Relaxed structures: BiCrF6

In BiCrF6, every Bi atom was replaced by As, Y or Sb. Each began in the structure of BiCrF6, and the atoms and the lattice relaxed within its symmetry.

BiCrF6 (R-3), spin-polarized, relaxed in HSE06 (our DFT code) (doubtful: it relaxed to a cell whose proportions differ from the given one's by over 8%):
{"group": "R-3", "cell": {"a": 5.676, "c": 14.427}, "sites": [["Bi", "3a", 0, 0, 0], ["Cr", "3b", 0, 0, 0.5], ["F", "18f", 0.0308, 0.5983, 0.2432]]}

BiCrF6 (R-3), spin-polarized, relaxed in r2SCAN50 (our DFT code):
{"group": "R-3", "cell": {"a": 5.507, "c": 14.366}, "sites": [["Bi", "3a", 0, 0, 0], ["Cr", "3b", 0, 0, 0.5], ["F", "18f", 0.0325, 0.4139, 0.243]]}

BiCrF6 (R-3), spin-polarized, relaxed in PBEsol+U (SIESTA):
{"group": "R-3", "cell": {"a": 5.169, "c": 14.667}, "sites": [["Bi", "3a", 0, 0, 0], ["Cr", "3b", 0, 0, 0.5], ["F", "18f", 0.0195, 0.3114, 0.4233]]}

AsCrF6 (R-3), spin-polarized, relaxed in PBEsol (our DFT code) (doubtful: two programs disagree under PBEsol):
{"group": "R-3", "cell": {"a": 5.2, "c": 13.674}, "sites": [["As", "3a", 0, 0, 0], ["Cr", "3b", 0, 0, 0.5], ["F", "18f", 0.0133, 0.3927, 0.2474]]}

AsCrF6 (R-3), spin-polarized, relaxed in r2SCAN+rVV10 (our DFT code):
{"group": "R-3", "cell": {"a": 4.982, "c": 13.85}, "sites": [["As", "3a", 0, 0, 0], ["Cr", "3b", 0, 0, 0.5], ["F", "18f", 0.014, 0.6508, 0.2471]]}

AsCrF6 (R-3), spin-polarized, relaxed in HSE06 (our DFT code):
{"group": "R-3", "cell": {"a": 5.366, "c": 13.676}, "sites": [["As", "3a", 0, 0, 0], ["Cr", "3b", 0, 0, 0.5], ["F", "18f", 0.0116, 0.4208, 0.2474]]}

AsCrF6 (R-3), spin-polarized, relaxed in r2SCAN50 (our DFT code):
{"group": "R-3", "cell": {"a": 5.237, "c": 13.612}, "sites": [["As", "3a", 0, 0, 0], ["Cr", "3b", 0, 0, 0.5], ["F", "18f", 0.0122, 0.6045, 0.2472]]}

YCrF6 (R-3), spin-polarized, relaxed in r2SCAN50 (our DFT code):
{"group": "R-3", "cell": {"a": 5.718, "c": 14.009}, "sites": [["Cr", "3b", 0, 0, 0.5], ["F", "18f", 0.0221, 0.5041, 0.2445], ["Y", "3a", 0, 0, 0]]}

SbCrF6 (R-3), spin-polarized, relaxed in r2SCAN50 (our DFT code):
{"group": "R-3", "cell": {"a": 5.488, "c": 14.164}, "sites": [["Cr", "3b", 0, 0, 0.5], ["F", "18f", 0.0256, 0.4226, 0.2441], ["Sb", "3a", 0, 0, 0]]}

SbCrF6 (R-3), spin-polarized, relaxed in PBEsol+U (SIESTA):
{"group": "R-3", "cell": {"a": 5.131, "c": 14.506}, "sites": [["Cr", "3b", 0, 0, 0.5], ["F", "18f", 0.0088, 0.6996, 0.4223], ["Sb", "3a", 0, 0, 0]]}

YCrF6 (R-3), held on the lattice of BiCrF6, spin-polarized, relaxed in r2SCAN (our DFT code) (doubtful: two programs disagree under PBEsol):
{"group": "R-3", "cell": {"a": 5.267, "c": 14.621}, "sites": [["Cr", "3b", 0, 0, 0.5], ["F", "18f", 0.0247, 0.3944, 0.244], ["Y", "3a", 0, 0, 0]]}

YCrF6 (R-3), held on the lattice of BiCrF6, spin-polarized, relaxed in PBEsol (our DFT code) (doubtful: two programs disagree under PBEsol):
{"group": "R-3", "cell": {"a": 5.408, "c": 14.453}, "sites": [["Cr", "3b", 0, 0, 0.5], ["F", "18f", 0.0228, 0.6033, 0.2441], ["Y", "3a", 0, 0, 0]]}

YCrF6 (R-3), held on the lattice of BiCrF6, spin-polarized, relaxed in r2SCAN+rVV10 (our DFT code):
{"group": "R-3", "cell": {"a": 5.125, "c": 14.633}, "sites": [["Cr", "3b", 0, 0, 0.5], ["F", "18f", 0.0153, 0.3068, 0.5774], ["Y", "3a", 0, 0, 0]]}

YCrF6 (R-3), held on the lattice of BiCrF6, spin-polarized, relaxed in r2SCAN50 (our DFT code):
{"group": "R-3", "cell": {"a": 5.523, "c": 14.365}, "sites": [["Cr", "3b", 0, 0, 0.5], ["F", "18f", 0.0221, 0.4469, 0.2438], ["Y", "3a", 0, 0, 0]]}
